Computed properties of ScNbMnFe (P-43m)

ScNbMnFe was built from ZrNbMnFe (F-43m) by replacing Zr by Sc, then rearranging the Sc and Nb atoms into a pattern of space group P-43m.

PBEsol: plane-wave DFT (GPAW), gave the structure
MACE-MPA-0: machine-learned potential, relaxed for itself
r2SCAN: meta-GGA DFT (VASP), at the PBEsol geometry

Computing times, on virtual CPUs of a shared Intel Xeon server
Method | k-points | One run
PBEsol (GPAW) | 5×5×5 | 4.3 min on 8 CPUs
r2SCAN (VASP) | 5×5×5 | not given
TM (VASP) | 5×5×5 | not given
MACE-MPA-0 | n/a | under 1 s on 1 CPU
PBEsol+DMFT (w2dynamics) | 6×6×6 | not given
One run is the wall time to compute the 16-atom cell from scratch, at fixed geometry with those k-points, plus any analysis of its bands, orbitals and charges, which differs between methods. DMFT's k-points and times are for primitive cells, which can have fewer atoms, and one run covers its bands and all the iterations of its loop.

The formation energy's elemental references include antiferromagnetic fcc Mn. The spins were started parallel, and another order may lie lower. The k-mesh alone can make changes of about 3% in the density of states, so its trend here is hardly resolved.

data_ScNbMnFe
_symmetry_space_group_name_H-M 'P-43m'
_symmetry_Int_Tables_number 215
_cell_length_a 6.104
_cell_length_b 6.104
_cell_length_c 6.104
_cell_angle_alpha 90
_cell_angle_beta 90
_cell_angle_gamma 90
loop_
_atom_site_label
_atom_site_fract_x
_atom_site_fract_y
_atom_site_fract_z
Mn1 0.2609 0.2609 0.7391
Fe1 0.2571 0.2571 0.2571
Sc1 0 0 0.5
Nb1 0.5 0.5 0.5
Nb2 0 0.5 0.5
Sc2 0 0 0

At 0 K, MACE-MPA-0 finds no imaginary vibration at the zone centre. In PBEsol another ordering, of space group P4/nmm, lies 7 meV/atom lower.

Formation energy (eV/atom): PBEsol gives −0.110, MACE-MPA-0 gives −0.085
Spin moment per atom (μB): PBEsol gives 0.08, r2SCAN gives 0.48
Volume per atom (Å³): PBEsol gives 14.21, MACE-MPA-0 gives 15.06
Bulk modulus (GPa): MACE-MPA-0 gives 121

It has no band gap in PBEsol, and the states at the Fermi level are mainly Mn d and Fe d. Dynamical mean-field theory (PBEsol+DMFT in w2dynamics; U = 6.6 eV and J = 0.82 eV on Fe d; U = 6 eV and J = 0.76 eV on Mn d; U = 3 eV and J = 0.48 eV on Nb d) describes the paramagnet at 600 K. Such results depend on U and J. The paramagnet is a Fermi liquid. It has a mass enhancement of 1.4 and no large unscreened d moment.